Relaxed structures: Co5BSi2

Films of Co5BSi2 with (101) faces were cut to different thicknesses. Each has the bulk's composition, and bare surfaces. Indices refer to the conventional cell of the ordered crystal (I4/mcm). The in-plane lattice was held at the bulk's, and all atoms relaxed.

Co5BSi2 (I4/mcm), spin-polarized, relaxed in PBEsol:
{"group": "I4/mcm", "cell": {"a": 8.504, "c": 4.307}, "sites": [["B", "4a", 0, 0, 0.25], ["Co", "4b", 0, 0.5, 0.25], ["Co", "16k", 0.0734, 0.2033, 0], ["Si", "8h", 0.1674, 0.3326, 0.5]]}

The (101) surface of Co5BSi2 (I4/mcm), 3.8 Å film, spin-polarized, relaxed in r2SCAN:
16
Lattice="6.4237 -0.0021 0 -0.7321 6.3819 0 0 0 16.278" pbc="T T F"
Si 2.887 5.096 6.865
Si 5.279 2.924 7.002
Co 0.766 1.807 7.143
Co 0.709 4.383 7.086
Co 4.844 0.652 7.21
Co 2.975 2.778 7.186
B -0.334 6.212 7.441
Co 2.377 0.265 8.068
Co 4.775 4.812 8.21
B 0.331 5.249 8.837
Co 4.177 2.298 9.092
Co -0.038 3.272 9.135
Co 2.308 4.425 9.068
Co 0.019 0.696 9.192
Si 1.873 2.153 9.276
Si 3.533 6.363 9.413

The (101) surface of Co5BSi2 (I4/mcm), 3.8 Å film, spin-polarized, relaxed in PBEsol:
16
Lattice="6.3876 -0.0001 0 -0.726 6.3462 0 0 0 16.278" pbc="T T F"
Si 5.183 2.933 6.93
Si 2.888 5.124 6.899
Co 0.709 4.384 7.097
Co 0.741 1.856 7.219
Co 2.892 2.847 7.219
Co 4.85 0.678 7.264
B -0.347 6.182 7.423
Co 2.313 0.283 8.08
Co 4.8 4.768 8.198
B 0.347 5.215 8.855
Co 2.263 4.372 9.014
Co 4.221 2.204 9.059
Co -0.015 3.195 9.059
Co 0.016 0.667 9.181
Si 1.931 2.118 9.348
Si 3.5 6.273 9.379

The (101) surface of Co5BSi2 (I4/mcm), 5.8 Å film, spin-polarized, relaxed in r2SCAN:
24
Lattice="6.4237 -0.0021 0 -0.7321 6.3819 0 0 0 18.1991" pbc="T T F"
Co 0.811 1.604 6.711
Si 2.915 5.029 6.897
Co 3.093 2.795 6.996
Co 4.864 0.569 7.13
Si 5.458 2.762 7.433
Co 0.754 4.261 7.385
B -0.319 6.071 7.415
Co 2.368 0.281 7.865
Co 4.83 4.772 8.302
Si 1.672 2.352 8.758
Co -0.035 0.908 9
Co 3.942 2.213 9.1
B 0.36 5.401 9.1
Co 2.364 4.496 9.199
Si 3.605 6.356 9.441
Co -0.041 3.389 9.897
Co 2.201 0.43 10.334
Si 4.314 3.782 10.767
B 1.103 4.803 10.784
Co 5.606 5.661 10.815
Co 2.204 2.943 11.069
Co 4.616 1.437 11.204
Si 0.432 1.515 11.303
Co 2.96 5.416 11.489

The (101) surface of Co5BSi2 (I4/mcm), 5.8 Å film, spin-polarized, relaxed in PBEsol:
24
Lattice="6.3876 -0.0001 0 -0.726 6.3462 0 0 0 18.1991" pbc="T T F"
Co 0.8 1.653 6.807
Si 2.915 5.026 6.892
Co 2.988 2.821 7.032
Co 4.794 0.577 7.248
Si 5.369 2.762 7.381
Co 0.75 4.234 7.379
B -0.339 6.058 7.405
Co 2.356 0.269 7.881
Co 4.83 4.734 8.299
Si 1.668 2.352 8.772
Co 0.001 0.876 9.031
Co 3.925 2.207 9.1
B 0.354 5.365 9.1
Co 2.322 4.504 9.168
Si 3.599 6.328 9.427
Co -0.055 3.394 9.9
Co 2.178 0.429 10.318
Si 4.312 3.706 10.818
B 1.122 4.755 10.794
Co 5.573 5.63 10.82
Co 2.206 2.886 10.951
Co 4.641 1.347 11.167
Si 0.452 1.525 11.307
Co 3.003 5.386 11.392

The (101) surface of Co5BSi2 (I4/mcm), 7.7 Å film, spin-polarized, relaxed in r2SCAN:
32
Lattice="6.4237 -0.0021 0 -0.7321 6.3819 0 0 0 20.1203" pbc="T T F"
Co 0.835 1.623 6.724
Co 3.062 2.846 6.952
Si 2.896 5.058 6.974
Co 4.875 0.59 7.172
Si 5.462 2.787 7.351
Co 0.75 4.301 7.373
B -0.339 6.104 7.43
Co 2.37 0.289 7.916
Co 4.813 4.783 8.285
Si 1.695 2.356 8.727
Co 3.955 2.233 8.996
Co -0.01 0.88 9.064
B 0.373 5.409 9.1
Co 2.324 4.523 9.295
Si 3.585 6.363 9.481
Co -0.031 3.406 9.712
Co 2.22 0.37 10.408
Si 4.296 3.793 10.639
Co 5.556 5.632 10.825
B 1.084 4.749 11.02
Co 4.657 1.541 11.124
Co 2.198 2.896 11.056
Si 0.494 1.419 11.393
Co 3.067 5.373 11.835
Co -0.182 3.487 12.204
B 1.795 4.054 12.691
Co 0.707 5.857 12.748
Si 3.15 0.987 12.769
Co 3.737 3.184 12.949
Si 4.985 5.098 13.146
Co 5.551 0.928 13.169
Co 1.353 2.153 13.396

The (101) surface of Co5BSi2 (I4/mcm), 7.7 Å film, spin-polarized, relaxed in PBEsol:
32
Lattice="6.3876 -0.0001 0 -0.726 6.3462 0 0 0 20.1203" pbc="T T F"
Co 0.797 1.641 6.823
Co 2.972 2.773 6.93
Si 2.933 4.992 6.981
Co 4.836 0.58 7.25
Si 5.355 2.809 7.26
Co 0.775 4.22 7.413
B -0.317 6.076 7.428
Co 2.373 0.249 7.93
Co 4.843 4.756 8.335
Si 1.714 2.358 8.747
Co 3.949 2.219 8.978
Co 0.013 0.886 9.07
B 0.377 5.371 9.098
Co 2.314 4.532 9.324
Si 4.316 0 9.49
Co -0.026 3.383 9.743
Co 2.203 0.372 10.377
Si 4.249 3.756 10.63
Co 5.526 5.569 10.797
Co 2.165 2.87 11.05
B 1.075 4.73 11.022
Co 4.616 1.536 11.142
Si 0.463 1.398 11.373
Co 2.996 5.346 11.785
Co -0.195 3.506 12.19
B 1.768 4.026 12.692
Co 0.677 5.881 12.708
Si 3.21 0.947 12.86
Co 3.73 3.176 12.87
Si 4.906 5.109 13.14
Co 5.593 0.982 13.19
Co 1.381 2.114 13.297

The (101) surface of Co5BSi2 (I4/mcm), 9.6 Å film, spin-polarized, relaxed in r2SCAN:
40
Lattice="6.4237 -0.0021 0 -0.7321 6.3819 0 0 0 22.0414" pbc="T T F"
Co 0.825 1.621 6.74
Co 3.024 2.843 6.931
Si 2.893 5.05 6.957
Co 4.88 0.574 7.163
Si 5.428 2.796 7.248
Co 0.747 4.274 7.384
B -0.339 6.094 7.431
Co 2.366 0.278 7.905
Co 4.824 4.756 8.291
Si 1.7 2.332 8.762
Co 3.981 2.231 8.935
Co -0.017 0.862 9.079
B 0.37 5.394 9.104
Co 2.325 4.485 9.285
Si 3.573 6.339 9.438
Co -0.004 3.396 9.76
Co 2.204 0.395 10.378
Si 4.296 3.786 10.599
Co 5.573 5.623 10.861
Co 4.669 1.559 11.021
B 1.087 4.746 11.021
Co 2.181 2.921 11.18
Si 0.501 1.443 11.442
Co 3.061 5.359 11.663
Co -0.13 3.508 12.281
Si 3.119 1.015 12.604
Co 0.687 5.947 12.756
B 1.812 4.107 12.938
Co 3.778 3.206 12.962
Co 5.416 0.951 13.107
Si 5.042 5.078 13.28
Co 1.405 2.078 13.751
Co 2.926 5.507 14.136
B 2.588 3.482 14.611
Co 0.657 4.354 14.657
Si 5.813 2.453 14.793
Co 3.667 1.656 14.878
Co 6.132 0.071 15.11
Si 1.916 0.193 15.085
Co 4.436 4.129 15.301

The (101) surface of Co5BSi2 (I4/mcm), 9.6 Å film, spin-polarized, relaxed in PBEsol:
40
Lattice="6.3876 -0.0001 0 -0.726 6.3462 0 0 0 22.0414" pbc="T T F"
Co 0.788 1.65 6.862
Co 2.925 2.771 6.928
Si 2.932 4.987 6.99
Si 5.319 2.838 7.133
Co 4.865 0.563 7.231
Co 0.77 4.185 7.434
B -0.311 6.059 7.442
Co 2.358 0.227 7.937
Co 4.856 4.731 8.351
Si 1.728 2.318 8.822
Co 3.984 2.233 8.887
Co 0.01 0.861 9.094
B 0.376 5.351 9.122
Co 2.328 4.495 9.325
Si 3.575 6.339 9.446
Co -0.001 3.367 9.79
Co 2.19 0.382 10.385
Si 4.257 3.755 10.583
Co 5.547 5.574 10.862
Co 4.661 1.572 11.021
B 1.081 4.718 11.021
Co 2.15 2.906 11.179
Si 0.489 1.418 11.459
Co 3.034 5.327 11.657
Co -0.138 3.49 12.252
Si 3.134 1.034 12.595
Co 0.718 5.932 12.717
Co 3.758 3.216 12.947
B 1.789 4.089 12.92
Co 5.396 0.974 13.155
Si 5.01 5.088 13.219
Co 1.391 2.124 13.69
Co 2.861 5.477 14.104
B 2.572 3.488 14.599
Co 0.586 4.349 14.607
Co 3.636 1.659 14.81
Si 5.844 2.369 14.909
Si 1.864 0.242 15.052
Co 5.325 6.329 15.113
Co 4.454 4.078 15.179
